Computed properties of SbGa3NAs3 (Pm)

SbGa3NAs3 was derived from InGa3NAs3 (Pm; itself made from GaAs by substitution) by replacing In by Sb.

How was it computed?
The geometry is from r2SCAN (our DFT code, 500 eV cutoff) under symmetry constraints. Values from the hybrid HSE06 (our DFT code) and PBEsol (our DFT code) follow a separate relaxation.

Computing times, on virtual CPUs of a shared AMD EPYC server
Method | k-points | One run
r2SCAN (our DFT code) | 7×10×5 | 3.2 min on 1 CPU
PBEsol (our DFT code) | 7×10×5 | 1.7 min on 1 CPU
rSCAN (VASP) | 7×10×5 | not given
OFR2 (VASP) | 7×10×5 | not given
HSE06 (our DFT code) | 6×8×4 | 80 s on 6 CPUs
One run is the wall time to compute the 8-atom cell from scratch, at fixed geometry with those k-points, plus any analysis of its bands, orbitals and charges, which differs between methods.

HSE06 tends to make a metal's bands too wide and its moments too large, so a GGA is often nearer to measurement. The density of states is a broadened average over interpolated bands, and can be 20% or more from the value at the Fermi level itself.

Where are the atoms?
data_SbGa3NAs3
_symmetry_space_group_name_H-M 'Pm'
_symmetry_Int_Tables_number 6
_cell_length_a 5.088
_cell_length_b 3.789
_cell_length_c 8.722
_cell_angle_alpha 90
_cell_angle_beta 90.11
_cell_angle_gamma 90
loop_
_atom_site_label
_atom_site_fract_x
_atom_site_fract_y
_atom_site_fract_z
N1 0.7443 0 0.2765
Ga1 0.5538 0.5 0.2717
Ga2 0.9576 0 0.4602
Ga3 0.4924 0.5 0.7301
As1 0.3003 0.5 0.0175
As2 0.2459 0.5 0.4834
As3 0.7797 0 0.7199
Sb1 0.9259 0 0.0406

What does the calculation predict?
Property | r2SCAN | HSE06 | PBEsol
Formation energy (eV/atom) | −0.078 | −0.046 | −0.017
Volume per atom (Å³) | 21.02 | 21.01 | 20.58
Bulk modulus (GPa) | n/a | 56 | 61
Density of states at E_F (states/eV per atom) | 0.11 | 0.05 | 0.15
Shear modulus (GPa) | n/a | 31 | 25
Debye temperature from elasticity (K) | n/a | 281 | 256

It has no band gap in r2SCAN. It has none in HSE06 either. MS-PBEl in the program VASP has no result, as its relaxation didn't settle in 14 steps.

What is known of its stability?
At 0 K, r2SCAN finds no imaginary vibration at the zone centre.